Tetragonal Pb4Hf2ZrNbO12 from first principles

This crystal was modelled from Pb2HfTiO6 (P4/mmm; itself made from PbTiO3 by substitution) by replacing Ti by Nb, then replacing 50% of the Nb by Zr in an ordered pattern.

Method
Structure relaxed by PBE in the program VASP. Relaxed separately: the machine-learned potential MACE-MPA-0.

Computing times, on virtual CPUs of a shared server
Method | k-points | One run
PBE (VASP) | 6×6×6 | 3.8 min on 4 CPUs
TPSS (VASP) | 6×6×6 | 4 min on 8 CPUs
MACE-MPA-0 | n/a | under 1 s on 1 CPU
One run is the wall time to compute the 20-atom cell from scratch, at fixed geometry with those k-points, plus any analysis of its bands, orbitals and charges, which differs between methods.

A machine-learned potential finds that this structure, once disturbed, distorts and gains at least 23 meV per atom. The density of states is a broadened average over interpolated bands, and can be 20% or more from the value at the Fermi level itself. The orbitals' densities at the program's own Fermi level add up to more than the PBE density of states. Two such values in three are over 10% too low, and some by half.

Structure
data_Pb4Hf2ZrNbO12
_symmetry_space_group_name_H-M 'I4/mmm'
_symmetry_Int_Tables_number 139
_cell_length_a 5.866
_cell_length_b 5.866
_cell_length_c 16.562
_cell_angle_alpha 90
_cell_angle_beta 90
_cell_angle_gamma 90
loop_
_atom_site_label
_atom_site_fract_x
_atom_site_fract_y
_atom_site_fract_z
O1 0.25 0.25 0.25
O2 0 0 0.3743
O3 0 0 0.1217
O4 0.2438 0.2438 0
Zr1 0 0 0.5
Nb1 0 0 0
Hf1 0 0 0.2497
Pb1 0 0.5 0.126

Properties
Formation energy (eV/atom): PBE gives −2.389, MACE-MPA-0 gives −2.525
Volume per atom (Å³): PBE gives 14.25, MACE-MPA-0 gives 14.35
Density of states within 0.4 eV of E_F (states/eV per atom): PBE gives 0.20

It has no band gap in PBE, and the states at the Fermi level are mainly Nb d and Pb p.

Stability
At 0 K, MACE-MPA-0 finds it unstable, with imaginary vibration at the zone centre (down to 139i cm⁻¹).